Relaxed structures: TmBi2O4Cl

In TmBi2O4Cl, one Cl atom in 4 was replaced by S or Br. All runs used one cell of 32 atoms, in which the atoms and the lattice relaxed.

S substituting for Cl in TmBi2O4Cl (P4/mmm), 1 in 4, spin-polarized, relaxed in PBEsol:
{"group": "I4/mmm", "cell": {"a": 7.617, "c": 17.517}, "sites": [["Bi", "16m", 0.2457, 0.2457, 0.1071], ["Cl", "2b", 0, 0, 0.5], ["Cl", "4c", 0, 0.5, 0], ["O", "16n", 0, 0.2495, 0.1747], ["O", "16n", 0, 0.2517, 0.3283], ["S", "2a", 0, 0, 0], ["Tm", "4d", 0, 0.5, 0.25], ["Tm", "4e", 0, 0, 0.2534]]}
